Relaxed structures: Ga3AlP2As2

In Ga3AlP2As2, one Al atom in 4 was replaced by Be or Zn. All runs used one cell of 32 atoms, in which the atoms and the lattice relaxed.

Ga3AlP2As2 (P-4m2), relaxed in r2SCAN:
{"group": "P-4m2", "cell": {"a": 3.939, "c": 11.104}, "sites": [["Al", "1b", 0.5, 0.5, 0], ["As", "2g", 0, 0.5, 0.629], ["Ga", "1c", 0.5, 0.5, 0.5], ["Ga", "2e", 0, 0, 0.2416], ["P", "2g", 0, 0.5, 0.1205]]}

Ga3AlP2As2 (P-4m2), relaxed in r2SCAN+D3(BJ)-ATM:
{"group": "P-4m2", "cell": {"a": 3.925, "c": 11.063}, "sites": [["Al", "1b", 0.5, 0.5, 0], ["As", "2g", 0, 0.5, 0.6291], ["Ga", "1c", 0.5, 0.5, 0.5], ["Ga", "2e", 0, 0, 0.2416], ["P", "2g", 0, 0.5, 0.1206]]}

Ga3AlP2As2 (P-4m2), relaxed in HSE06:
{"group": "P-4m2", "cell": {"a": 3.944, "c": 11.138}, "sites": [["Al", "1b", 0.5, 0.5, 0], ["As", "2g", 0, 0.5, 0.6293], ["Ga", "1c", 0.5, 0.5, 0.5], ["Ga", "2e", 0, 0, 0.2412], ["P", "2g", 0, 0.5, 0.1201]]}

Be substituting for Al in Ga3AlP2As2 (P-4m2), 1 in 4, relaxed in r2SCAN:
{"group": "I-4m2", "cell": {"a": 7.806, "c": 22.222}, "sites": [["Al", "2b", 0, 0, 0.5], ["Al", "4f", 0, 0.5, 0.5016], ["As", "8i", 0, 0.2489, 0.1855], ["As", "8i", 0, 0.2519, 0.6841], ["Be", "2a", 0, 0, 0], ["Ga", "2c", 0, 0.5, 0.25], ["Ga", "2d", 0, 0.5, 0.75], ["Ga", "4e", 0, 0, 0.2514], ["Ga", "16j", 0.2442, 0.2483, 0.8816], ["P", "8i", 0, 0.2369, 0.944], ["P", "8i", 0, 0.2511, 0.4396]]}

Be substituting for Al in Ga3AlP2As2 (P-4m2), 1 in 4, relaxed in PBEsol:
{"group": "I-4m2", "cell": {"a": 7.79, "c": 22.163}, "sites": [["Al", "2b", 0, 0, 0.5], ["Al", "4f", 0, 0.5, 0.5018], ["As", "8i", 0, 0.2487, 0.1855], ["As", "8i", 0, 0.2522, 0.6837], ["Be", "2a", 0, 0, 0], ["Ga", "2c", 0, 0.5, 0.25], ["Ga", "2d", 0, 0.5, 0.75], ["Ga", "4e", 0, 0, 0.2517], ["Ga", "16j", 0.2438, 0.248, 0.8819], ["P", "8i", 0, 0.2351, 0.9445], ["P", "8i", 0, 0.2514, 0.4396]]}

Be substituting for Al in Ga3AlP2As2 (P-4m2), 1 in 4, relaxed in r2SCAN+D3(BJ)-ATM:
{"group": "I-4m2", "cell": {"a": 7.778, "c": 22.141}, "sites": [["Al", "2b", 0, 0, 0.5], ["Al", "4f", 0, 0.5, 0.5016], ["As", "8i", 0, 0.2489, 0.1855], ["As", "8i", 0, 0.252, 0.684], ["Be", "2a", 0, 0, 0], ["Ga", "2c", 0, 0.5, 0.25], ["Ga", "2d", 0, 0.5, 0.75], ["Ga", "4e", 0, 0, 0.2515], ["Ga", "16j", 0.2442, 0.2482, 0.8817], ["P", "8i", 0, 0.2366, 0.944], ["P", "8i", 0, 0.2511, 0.4396]]}

Zn substituting for Al in Ga3AlP2As2 (P-4m2), 1 in 4, relaxed in r2SCAN:
{"group": "I-4m2", "cell": {"a": 7.842, "c": 22.349}, "sites": [["Al", "2b", 0, 0, 0.5], ["Al", "4f", 0, 0.5, 0.5013], ["As", "8i", 0, 0.2486, 0.686], ["As", "8i", 0, 0.2508, 0.1849], ["Ga", "2c", 0, 0.5, 0.25], ["Ga", "2d", 0, 0.5, 0.75], ["Ga", "4e", 0, 0, 0.2489], ["Ga", "16j", 0.2477, 0.2512, 0.8802], ["P", "8i", 0, 0.2491, 0.9397], ["P", "8i", 0, 0.2503, 0.4398], ["Zn", "2a", 0, 0, 0]]}

Zn substituting for Al in Ga3AlP2As2 (P-4m2), 1 in 4, relaxed in PBEsol:
{"group": "I-4m2", "cell": {"a": 7.828, "c": 22.298}, "sites": [["Al", "2b", 0, 0, 0.5], ["Al", "4f", 0, 0.5, 0.5014], ["As", "8i", 0, 0.2487, 0.6858], ["As", "8i", 0, 0.2508, 0.1848], ["Ga", "2c", 0, 0.5, 0.25], ["Ga", "2d", 0, 0.5, 0.75], ["Ga", "4e", 0, 0, 0.2489], ["Ga", "16j", 0.2476, 0.2513, 0.8805], ["P", "8i", 0, 0.2478, 0.9401], ["P", "8i", 0, 0.2505, 0.4398], ["Zn", "2a", 0, 0, 0]]}

Zn substituting for Al in Ga3AlP2As2 (P-4m2), 1 in 4, relaxed in r2SCAN+D3(BJ)-ATM:
{"group": "I-4m2", "cell": {"a": 7.813, "c": 22.27}, "sites": [["Al", "2b", 0, 0, 0.5], ["Al", "4f", 0, 0.5, 0.5012], ["As", "8i", 0, 0.2486, 0.686], ["As", "8i", 0, 0.2508, 0.1849], ["Ga", "2c", 0, 0.5, 0.25], ["Ga", "2d", 0, 0.5, 0.75], ["Ga", "4e", 0, 0, 0.2489], ["Ga", "16j", 0.2477, 0.2512, 0.8803], ["P", "8i", 0, 0.249, 0.9398], ["P", "8i", 0, 0.2504, 0.4398], ["Zn", "2a", 0, 0, 0]]}
